Computed properties of LaInCuTeSe2 (Pm)

This crystal was built from LaInZnTe3 (P21/m) by replacing 66.7% of the Te by Se in an ordered pattern, then replacing Zn by Cu.

Method
Structure relaxed by r2SCAN in a DFT program. Relaxed separately: PBEsol and the machine-learned potential PET-OMAD-S.

Computing times, on virtual CPUs of a shared AMD EPYC server
Method | k-points | One run
r2SCAN | 4×8×4 | 2.3 min on 2 CPUs
PBEsol | 4×8×4 | 2.7 min on 1 CPU
HSE06 | 2×4×2 | 2 min on 2 CPUs
PET-OMAD-S | n/a | under 1 s on 1 CPU
One run is the wall time to compute the 12-atom cell from scratch, at fixed geometry with those k-points, plus any analysis of its bands, orbitals and charges, which differs between methods.

The density of states is a broadened average over interpolated bands, and can be 20% or more from the value at the Fermi level itself.

Structure
The crystal is monoclinic (Pm). Its primitive cell in POSCAR format:
LaInCuTeSe2
1.0
9.3763 0 0.5418
0 4.1593 0
-2.4704 0 8.7965
Cu In Se Te La
2 2 4 2 2
Direct
0.5757 0.75 0.575
0.4226 0.25 0.4365
0.6691 0.75 0.1773
0.2951 0.25 0.7876
0.0756 0.75 0.8467
0.9272 0.25 0.1693
0.3118 0.75 0.5139
0.6218 0.75 0.8577
0.7047 0.25 0.4787
0.4013 0.25 0.1353
0.1548 0.75 0.1891
0.8402 0.25 0.8329

Properties
Property | r2SCAN | PBEsol | PET-OMAD-S
Formation energy (eV/atom) | −0.995 | −0.824 | −0.824
Volume per atom (Å³) | 29.05 | 27.45 | 27.26
Density of states within 0.4 eV of E_F (states/eV per atom) | 0.39 | 0.41 | n/a

It has no band gap in r2SCAN, and the states at the Fermi level are mainly Te p, In s and Se p.

Stability
At 0 K, PET-OMAD-S finds almost no stiffness against one strain.